Relaxed structures: CoPtNi2

In CoPtNi2, every Ni atom was replaced by Fe or Cu. Each began in the structure of CoPtNi2, and the atoms and the lattice relaxed within its symmetry.

CoPtFe2 (Pmmm), spin-polarized, unstable to distortion according to a learned potential, relaxed in PBEsol (VASP):
{"group": "Pmmm", "cell": {"a": 2.643, "b": 3.514, "c": 5.242}, "sites": [["Co", "1h", 0.5, 0.5, 0.5], ["Fe", "2q", 0, 0, 0.2685], ["Pt", "1f", 0.5, 0.5, 0]]}

CoPtCu2 (Pmmm), held on the lattice of CoPtNi2, spin-polarized, relaxed in PBEsol (VASP):
{"group": "Pmmm", "cell": {"a": 2.588, "b": 3.516, "c": 5.149}, "sites": [["Co", "1h", 0.5, 0.5, 0.5], ["Cu", "2q", 0, 0, 0.2648], ["Pt", "1f", 0.5, 0.5, 0]]}
